Crystal record: GeLu2TiO6 (R3)

This crystal was built from MgSc2TiO6 (R3; itself made from BiFeO3 by substitution) by replacing Mg by Ge, then replacing Sc by Lu.

Method
Structure relaxed by LDA in the program VASP. Also run on that structure: RPBE (Quantum ESPRESSO). Relaxed separately: the machine-learned potential MACE-MPA-0.

Computing times, on virtual CPUs of a shared server
Method | k-points | One run
LDA (VASP) | 6×6×6 | not given
RPBE (Quantum ESPRESSO) | 6×6×6 | 8.9 min on 2 CPUs
HSEsol (VASP) | 3×3×3 | not given
MACE-MPA-0 | n/a | under 1 s on 1 CPU
One run is the wall time to compute the 10-atom cell from scratch, at fixed geometry with those k-points, plus any analysis of its bands, orbitals and charges, which differs between methods.

LDA (VASP): With the Lu_3 pseudopotential, Lu's bonds to O and F come out up to about 1% shorter than in all-electron runs with the same functional, and volumes up to 4% smaller.

Structure
The crystal is trigonal (R3). Its primitive cell in extended XYZ format, in Å:
10
Lattice="-2.6659 -1.5392 -4.9916 0 3.0784 -4.9916 2.6659 -1.5392 -4.9916" pbc="T T T"
O 0.761 1.723 -6.651
O -1.872 -0.202 -6.651
O 1.111 -1.52 -6.651
O -1.001 1.541 -9.405
O -0.833 -1.638 -9.405
O 1.835 0.097 -9.405
Ge 0 0 -7.376
Lu 0 0 -3.31
Lu 0 0 -10.608
Ti 0 0 -0.228

Lu has 6 O at 2.14 to 2.27 Å; Ti has 6 O at 1.85 to 2.11 Å; Ge has 3 O at 2.02 Å.

Properties
Property | Method and value
Band gap (eV) | RPBE gives 1.88
Formation energy (eV/atom) | LDA gives −3.321, MACE-MPA-0 gives −3.070
Volume per atom (Å³) | LDA gives 12.29, MACE-MPA-0 gives 13.18
Bulk modulus (GPa) | MACE-MPA-0 gives 135
Harmonic-mean hole mass (m_e) | RPBE gives 1.39

Stability
At 0 K, LDA finds no imaginary vibration at the zone centre.